Relaxed structures: Ba3CdTa2O9

Biaxial strain was applied to Ba3CdTa2O9 in the (0001) plane. Positive strain is tensile. Indices refer to the conventional cell of the ordered crystal (P-3m1). On the cubic axes of the simpler crystal in which Cd and Ta aren't told apart, (0001) is of the type {111}. The atoms and the rest of the lattice relaxed, so that the only stress is the imposed one.

Ba3CdTa2O9 (P-3m1), -0.75% biaxial strain in the (0001) plane, relaxed in PBE (VASP):
{"group": "P-3m1", "cell": {"a": 5.906, "c": 7.403}, "sites": [["Ba", "1a", 0, 0, 0], ["Ba", "2d", "1/3", "2/3", 0.6646], ["Cd", "1b", 0, 0, 0.5], ["O", "3e", 0, 0.5, 0], ["O", "6i", 0.1762, 0.3525, 0.3119], ["Ta", "2d", "1/3", "2/3", 0.1673]]}

Ba3CdTa2O9 (P-3m1), +0.75% biaxial strain in the (0001) plane, relaxed in PBE (VASP):
{"group": "P-3m1", "cell": {"a": 5.995, "c": 7.316}, "sites": [["Ba", "1a", 0, 0, 0], ["Ba", "2d", "1/3", "2/3", 0.6645], ["Cd", "1b", 0, 0, 0.5], ["O", "3e", 0, 0.5, 0], ["O", "6i", 0.1778, 0.3555, 0.3135], ["Ta", "2d", "1/3", "2/3", 0.1679]]}

Ba3CdTa2O9 (P-3m1), +1.5% biaxial strain in the (0001) plane, relaxed in PBE (VASP):
{"group": "P-3m1", "cell": {"a": 6.04, "c": 7.276}, "sites": [["Ba", "1a", 0, 0, 0], ["Ba", "2d", "1/3", "2/3", 0.6645], ["Cd", "1b", 0, 0, 0.5], ["O", "3e", 0, 0.5, 0], ["O", "6i", 0.1785, 0.357, 0.3143], ["Ta", "2d", "1/3", "2/3", 0.1683]]}

Ba3CdTa2O9 (P-3m1), +1.5% biaxial strain in the (0001) plane, other dimensions held, relaxed in PBE (VASP):
{"group": "P-3m1", "cell": {"a": 6.04, "c": 7.358}, "sites": [["Ba", "1a", 0, 0, 0], ["Ba", "2d", "1/3", "2/3", 0.6664], ["Cd", "1b", 0, 0, 0.5], ["O", "3e", 0, 0.5, 0], ["O", "6i", 0.1784, 0.3567, 0.3129], ["Ta", "2d", "1/3", "2/3", 0.1683]]}
